Relaxed structures: Pb8S5SeTe2

In Pb8S5SeTe2, every Pb atom was replaced by Ge, Cd or Sn. Each began in the structure of Pb8S5SeTe2, and the atoms and the lattice relaxed within its symmetry.

Pb8S5SeTe2 (P2/m), relaxed in r2SCAN (VASP):
{"group": "P2/m", "cell": {"a": 7.526, "b": 4.346, "c": 14.397, "beta": 99.97}, "sites": [["Pb", "2m", 0.1271, 0, 0.3642], ["Pb", "2m", 0.3652, 0, 0.1328], ["Pb", "2n", 0.1127, 0.5, 0.8726], ["Pb", "2n", 0.3835, 0.5, 0.6337], ["S", "1a", 0, 0, 0], ["S", "2m", 0.2504, 0, 0.7534], ["S", "2n", 0.2495, 0.5, 0.2493], ["Se", "1g", 0.5, 0, 0.5], ["Te", "1e", 0.5, 0.5, 0], ["Te", "1f", 0, 0.5, 0.5]]}

Ge8S5SeTe2 (P2/m), unstable to distortion according to a learned potential, relaxed in PBEsol (VASP):
{"group": "P2/m", "cell": {"a": 6.76, "b": 3.906, "c": 12.903, "beta": 99.98}, "sites": [["Ge", "2m", 0.1258, 0, 0.3625], ["Ge", "2m", 0.3634, 0, 0.1328], ["Ge", "2n", 0.1115, 0.5, 0.8719], ["Ge", "2n", 0.3844, 0.5, 0.6343], ["S", "1a", 0, 0, 0], ["S", "2m", 0.2492, 0, 0.7534], ["S", "2n", 0.2484, 0.5, 0.2487], ["Se", "1g", 0.5, 0, 0.5], ["Te", "1e", 0.5, 0.5, 0], ["Te", "1f", 0, 0.5, 0.5]]}

Cd8S5SeTe2 (P2/m), unstable to distortion according to a learned potential, relaxed in PBEsol (VASP):
{"group": "P2/m", "cell": {"a": 6.878, "b": 3.92, "c": 13.224, "beta": 100.2}, "sites": [["Cd", "2m", 0.1265, 0, 0.3628], ["Cd", "2m", 0.3624, 0, 0.133], ["Cd", "2n", 0.1117, 0.5, 0.8734], ["Cd", "2n", 0.382, 0.5, 0.6351], ["S", "1a", 0, 0, 0], ["S", "2m", 0.2483, 0, 0.7524], ["S", "2n", 0.248, 0.5, 0.2477], ["Se", "1g", 0.5, 0, 0.5], ["Te", "1e", 0.5, 0.5, 0], ["Te", "1f", 0, 0.5, 0.5]]}

Sn8S5SeTe2 (P2/m), unstable to distortion according to a learned potential, relaxed in PBEsol (VASP):
{"group": "P2/m", "cell": {"a": 7.246, "b": 4.186, "c": 13.807, "beta": 99.92}, "sites": [["S", "1a", 0, 0, 0], ["S", "2m", 0.2507, 0, 0.7541], ["S", "2n", 0.2496, 0.5, 0.2495], ["Se", "1g", 0.5, 0, 0.5], ["Sn", "2m", 0.1274, 0, 0.3632], ["Sn", "2m", 0.3646, 0, 0.1336], ["Sn", "2n", 0.1115, 0.5, 0.8723], ["Sn", "2n", 0.3842, 0.5, 0.6348], ["Te", "1e", 0.5, 0.5, 0], ["Te", "1f", 0, 0.5, 0.5]]}

Sn8S5SeTe2 (P2/m), held on the lattice of Pb8S5SeTe2, relaxed in r2SCAN (VASP):
{"group": "P2/m", "cell": {"a": 7.526, "b": 4.346, "c": 14.397, "beta": 99.98}, "sites": [["S", "1a", 0, 0, 0], ["S", "2m", 0.2272, 0, 0.7459], ["S", "2n", 0.2316, 0.5, 0.2433], ["Se", "1g", 0.5, 0, 0.5], ["Sn", "2m", 0.114, 0, 0.3582], ["Sn", "2m", 0.3261, 0, 0.1184], ["Sn", "2n", 0.123, 0.5, 0.8596], ["Sn", "2n", 0.3855, 0.5, 0.6245], ["Te", "1e", 0.5, 0.5, 0], ["Te", "1f", 0, 0.5, 0.5]]}

Sn8S5SeTe2 (P2/m), held on the lattice of Pb8S5SeTe2, relaxed in PBEsol (VASP):
{"group": "P2/m", "cell": {"a": 7.431, "b": 4.288, "c": 14.216, "beta": 99.98}, "sites": [["S", "1a", 0, 0, 0], ["S", "2m", 0.2491, 0, 0.7531], ["S", "2n", 0.2488, 0.5, 0.2488], ["Se", "1g", 0.5, 0, 0.5], ["Sn", "2m", 0.1264, 0, 0.3631], ["Sn", "2m", 0.3631, 0, 0.1326], ["Sn", "2n", 0.1128, 0.5, 0.8719], ["Sn", "2n", 0.3839, 0.5, 0.6338], ["Te", "1e", 0.5, 0.5, 0], ["Te", "1f", 0, 0.5, 0.5]]}
